Relaxed structures: Sc2GaAl2N5

In Sc2GaAl2N5, one Ga atom in 4 was replaced by Ge, In or Sn. All runs used one cell of 40 atoms, in which the atoms and the lattice relaxed.

Sc2GaAl2N5 (R-3m), relaxed in r2SCAN:
{"group": "R-3m", "cell": {"a": 3.031, "c": 36.704}, "sites": [["Al", "6c", 0, 0, 0.3017], ["Ga", "3b", 0, 0, 0.5], ["N", "3a", 0, 0, 0], ["N", "6c", 0, 0, 0.1992], ["N", "6c", 0, 0, 0.3956], ["Sc", "6c", 0, 0, 0.0986]]}

Sc2GaAl2N5 (R-3m), relaxed in r2SCAN+D3(BJ):
{"group": "R-3m", "cell": {"a": 3.019, "c": 36.566}, "sites": [["Al", "6c", 0, 0, 0.3018], ["Ga", "3b", 0, 0, 0.5], ["N", "3a", 0, 0, 0], ["N", "6c", 0, 0, 0.1992], ["N", "6c", 0, 0, 0.3956], ["Sc", "6c", 0, 0, 0.0985]]}

Sc2GaAl2N5 (R-3m), relaxed in HISS:
{"group": "R-3m", "cell": {"a": 3.012, "c": 36.486}, "sites": [["Al", "6c", 0, 0, 0.3018], ["Ga", "3b", 0, 0, 0.5], ["N", "3a", 0, 0, 0], ["N", "6c", 0, 0, 0.1991], ["N", "6c", 0, 0, 0.3957], ["Sc", "6c", 0, 0, 0.0985]]}

Ge substituting for Ga in Sc2GaAl2N5 (R-3m), 1 in 4, relaxed in r2SCAN:
{"group": "R-3m", "cell": {"a": 6.037, "c": 36.852}, "sites": [["Al", "6c", 0, 0, 0.1979], ["Al", "18h", 0.0005, 0.5002, 0.1982], ["Ga", "9e", 0, 0.5, 0], ["Ge", "3a", 0, 0, 0], ["N", "3b", 0, 0, 0.5], ["N", "6c", 0, 0, 0.1048], ["N", "6c", 0, 0, 0.3011], ["N", "9d", 0, 0.5, 0.5], ["N", "18h", 0.0017, 0.5009, 0.1046], ["N", "18h", 0.008, 0.504, 0.6981], ["Sc", "6c", 0, 0, 0.4012], ["Sc", "18h", 0.0014, 0.5007, 0.4022]]}

Ge substituting for Ga in Sc2GaAl2N5 (R-3m), 1 in 4, relaxed in PBEsol:
{"group": "R-3m", "cell": {"a": 6.029, "c": 36.724}, "sites": [["Al", "6c", 0, 0, 0.3019], ["Al", "18h", 0.0005, 0.5003, 0.6984], ["Ga", "9d", 0, 0.5, 0.5], ["Ge", "3b", 0, 0, 0.5], ["N", "3a", 0, 0, 0], ["N", "6c", 0, 0, 0.199], ["N", "6c", 0, 0, 0.3954], ["N", "9e", 0, 0.5, 0], ["N", "18h", 0.0019, 0.5009, 0.6043], ["N", "18h", 0.0081, 0.504, 0.1983], ["Sc", "6c", 0, 0, 0.099], ["Sc", "18h", 0.0014, 0.5007, 0.9022]]}

Ge substituting for Ga in Sc2GaAl2N5 (R-3m), 1 in 4, relaxed in r2SCAN+D3(BJ):
{"group": "R-3m", "cell": {"a": 6.013, "c": 36.712}, "sites": [["Al", "6c", 0, 0, 0.1979], ["Al", "18h", 0.0005, 0.5002, 0.1982], ["Ga", "9e", 0, 0.5, 0], ["Ge", "3a", 0, 0, 0], ["N", "3b", 0, 0, 0.5], ["N", "6c", 0, 0, 0.1049], ["N", "6c", 0, 0, 0.3011], ["N", "9d", 0, 0.5, 0.5], ["N", "18h", 0.0017, 0.5009, 0.1046], ["N", "18h", 0.008, 0.504, 0.6981], ["Sc", "6c", 0, 0, 0.4012], ["Sc", "18h", 0.0014, 0.5007, 0.4022]]}

Ge substituting for Ga in Sc2GaAl2N5 (R-3m), 1 in 4, relaxed in HSE06:
{"group": "R-3m", "cell": {"a": 6.024, "c": 36.747}, "sites": [["Al", "6c", 0, 0, 0.1979], ["Al", "18h", 0.0005, 0.5002, 0.1982], ["Ga", "9e", 0, 0.5, 0], ["Ge", "3a", 0, 0, 0], ["N", "3b", 0, 0, 0.5], ["N", "6c", 0, 0, 0.1047], ["N", "6c", 0, 0, 0.301], ["N", "9d", 0, 0.5, 0.5], ["N", "18h", 0.0018, 0.5009, 0.1044], ["N", "18h", 0.0085, 0.5043, 0.6982], ["Sc", "6c", 0, 0, 0.4012], ["Sc", "18h", 0.0013, 0.5007, 0.4022]]}

In substituting for Ga in Sc2GaAl2N5 (R-3m), 1 in 4, relaxed in r2SCAN:
{"group": "R-3m", "cell": {"a": 6.096, "c": 36.95}, "sites": [["Al", "6c", 0, 0, 0.3019], ["Al", "18h", 0.0003, 0.5002, 0.302], ["Ga", "9d", 0, 0.5, 0.5], ["In", "3b", 0, 0, 0.5], ["N", "3a", 0, 0, 0], ["N", "6c", 0, 0, 0.199], ["N", "6c", 0, 0, 0.3955], ["N", "9e", 0, 0.5, 0], ["N", "18h", 0.0019, 0.501, 0.395], ["N", "18h", 0.0105, 0.5053, 0.7992], ["Sc", "6c", 0, 0, 0.0973], ["Sc", "18h", 0.001, 0.5005, 0.9021]]}

In substituting for Ga in Sc2GaAl2N5 (R-3m), 1 in 4, relaxed in PBEsol:
{"group": "R-3m", "cell": {"a": 6.087, "c": 36.808}, "sites": [["Al", "6c", 0, 0, 0.3017], ["Al", "18h", 0.0004, 0.5002, 0.3018], ["Ga", "9d", 0, 0.5, 0.5], ["In", "3b", 0, 0, 0.5], ["N", "3a", 0, 0, 0], ["N", "6c", 0, 0, 0.1991], ["N", "6c", 0, 0, 0.3958], ["N", "9e", 0, 0.5, 0], ["N", "18h", 0.002, 0.501, 0.3953], ["N", "18h", 0.0107, 0.5054, 0.799], ["Sc", "6c", 0, 0, 0.0973], ["Sc", "18h", 0.0009, 0.5004, 0.902]]}

In substituting for Ga in Sc2GaAl2N5 (R-3m), 1 in 4, relaxed in r2SCAN+D3(BJ):
{"group": "R-3m", "cell": {"a": 6.073, "c": 36.81}, "sites": [["Al", "6c", 0, 0, 0.3019], ["Al", "18h", 0.0004, 0.5002, 0.302], ["Ga", "9d", 0, 0.5, 0.5], ["In", "3b", 0, 0, 0.5], ["N", "3a", 0, 0, 0], ["N", "6c", 0, 0, 0.199], ["N", "6c", 0, 0, 0.3954], ["N", "9e", 0, 0.5, 0], ["N", "18h", 0.002, 0.501, 0.395], ["N", "18h", 0.0107, 0.5053, 0.7992], ["Sc", "6c", 0, 0, 0.0972], ["Sc", "18h", 0.001, 0.5005, 0.9021]]}

In substituting for Ga in Sc2GaAl2N5 (R-3m), 1 in 4, relaxed in HISS:
{"group": "R-3m", "cell": {"a": 6.057, "c": 36.72}, "sites": [["Al", "6c", 0, 0, 0.198], ["Al", "18h", 0.0003, 0.5002, 0.8021], ["Ga", "9e", 0, 0.5, 0], ["In", "3a", 0, 0, 0], ["N", "3b", 0, 0, 0.5], ["N", "6c", 0, 0, 0.1044], ["N", "6c", 0, 0, 0.301], ["N", "9d", 0, 0.5, 0.5], ["N", "18h", 0.0018, 0.5009, 0.8951], ["N", "18h", 0.0101, 0.5051, 0.2993], ["Sc", "6c", 0, 0, 0.4026], ["Sc", "18h", 0.001, 0.5005, 0.4021]]}

In substituting for Ga in Sc2GaAl2N5 (R-3m), 1 in 4, relaxed in HSE06:
{"group": "R-3m", "cell": {"a": 6.083, "c": 36.848}, "sites": [["Al", "6c", 0, 0, 0.3019], ["Al", "18h", 0.0003, 0.5002, 0.302], ["Ga", "9d", 0, 0.5, 0.5], ["In", "3b", 0, 0, 0.5], ["N", "3a", 0, 0, 0], ["N", "6c", 0, 0, 0.1991], ["N", "6c", 0, 0, 0.3956], ["N", "9e", 0, 0.5, 0], ["N", "18h", 0.0019, 0.5009, 0.3951], ["N", "18h", 0.0103, 0.5051, 0.7991], ["Sc", "6c", 0, 0, 0.0973], ["Sc", "18h", 0.001, 0.5005, 0.9021]]}

Sn substituting for Ga in Sc2GaAl2N5 (R-3m), 1 in 4, relaxed in r2SCAN:
{"group": "R-3m", "cell": {"a": 6.072, "c": 37.078}, "sites": [["Al", "6c", 0, 0, 0.3022], ["Al", "18h", 0, 0.5, 0.698], ["Ga", "9d", 0, 0.5, 0.5], ["N", "3a", 0, 0, 0], ["N", "6c", 0, 0, 0.1989], ["N", "6c", 0, 0, 0.395], ["N", "9e", 0, 0.5, 0], ["N", "18h", 0, 0.5, 0.6051], ["N", "18h", 0.0042, 0.5021, 0.8004], ["Sc", "6c", 0, 0, 0.0975], ["Sc", "18h", 0.0027, 0.5014, 0.9028], ["Sn", "3b", 0, 0, 0.5]]}

Sn substituting for Ga in Sc2GaAl2N5 (R-3m), 1 in 4, relaxed in PBEsol:
{"group": "R-3m", "cell": {"a": 6.063, "c": 36.946}, "sites": [["Al", "6c", 0, 0, 0.3021], ["Al", "18h", 0, 0.5, 0.3019], ["Ga", "9d", 0, 0.5, 0.5], ["N", "3a", 0, 0, 0], ["N", "6c", 0, 0, 0.199], ["N", "6c", 0, 0, 0.3953], ["N", "9e", 0, 0.5, 0], ["N", "18h", 0.0001, 0.5, 0.3952], ["N", "18h", 0.0046, 0.5023, 0.8002], ["Sc", "6c", 0, 0, 0.0975], ["Sc", "18h", 0.0027, 0.5013, 0.9027], ["Sn", "3b", 0, 0, 0.5]]}

Sn substituting for Ga in Sc2GaAl2N5 (R-3m), 1 in 4, relaxed in r2SCAN+D3(BJ):
{"group": "R-3m", "cell": {"a": 6.049, "c": 36.938}, "sites": [["Al", "6c", 0, 0, 0.3022], ["Al", "18h", 0, 0.5, 0.698], ["Ga", "9d", 0, 0.5, 0.5], ["N", "3a", 0, 0, 0], ["N", "6c", 0, 0, 0.1989], ["N", "6c", 0, 0, 0.395], ["N", "9e", 0, 0.5, 0], ["N", "18h", 0, 0.5, 0.3949], ["N", "18h", 0.0044, 0.5022, 0.8004], ["Sc", "6c", 0, 0, 0.0975], ["Sc", "18h", 0.0027, 0.5014, 0.9028], ["Sn", "3b", 0, 0, 0.5]]}

Sn substituting for Ga in Sc2GaAl2N5 (R-3m), 1 in 4, relaxed in HSE06:
{"group": "R-3m", "cell": {"a": 6.059, "c": 36.969}, "sites": [["Al", "6c", 0, 0, 0.1978], ["Al", "18h", 0.0001, 0.5, 0.198], ["Ga", "9e", 0, 0.5, 0], ["N", "3b", 0, 0, 0.5], ["N", "6c", 0, 0, 0.1049], ["N", "6c", 0, 0, 0.3011], ["N", "9d", 0, 0.5, 0.5], ["N", "18h", 0.0001, 0.5001, 0.105], ["N", "18h", 0.0037, 0.5019, 0.3003], ["Sc", "6c", 0, 0, 0.4025], ["Sc", "18h", 0.0026, 0.5013, 0.4029], ["Sn", "3a", 0, 0, 0]]}
